Orthorhombic BaTaNb2O6 from first principles

The starting structure is that of BaNb3O6 (R3m), with 1/3 of the Nb replaced by Ta in one ordered arrangement.

How was it computed?
LDA: plane-wave DFT, gave the structure
MACE-MPA-0: machine-learned potential, relaxed for itself

Computing times, on virtual CPUs of a shared Intel Xeon (Granite Rapids) server
Method | k-points | One run
LDA | 11×5×5 | 29 s on 1 CPU
r2SCAN | 11×5×5 | 74 s on 1 CPU
MACE-MPA-0 | n/a | under 1 s on 1 CPU
One run is the wall time to compute the 10-atom cell from scratch, at fixed geometry with those k-points, plus any analysis of its bands, orbitals and charges, which differs between methods.

The density of states is a broadened average over interpolated bands, and can be 20% or more from the value at the Fermi level itself.

Where are the atoms?
Orthorhombic, Amm2 (No. 38), with a = 2.928 Å, b = 11.768 Å, c = 7.298 Å
O 4d (0, 0.1079, 0.323), 4d (0, 0.3118, 0.488), 4e (1/2, 0.3922, 0.156)
Nb 4d (0, 0.2627, 0.235)
Ba 2b (1/2, 0, 0.072)
Ta 2a (0, 0, 0.525)

What does the calculation predict?
Method | Formation energy (eV/atom) | Volume per atom (Å³) | Bulk modulus (GPa) | Density of states at E_F (states/eV per atom)
LDA | −2.643 | 12.57 | n/a | 0.33
MACE-MPA-0 | −2.341 | 13.68 | 151 | n/a

It has no band gap in LDA, and the states at the Fermi level are mainly Nb d and Ta d.

What is known of its stability?
At 0 K, MACE-MPA-0 finds it unstable, with imaginary vibration in a supercell of 40 atoms (down to 129i cm⁻¹).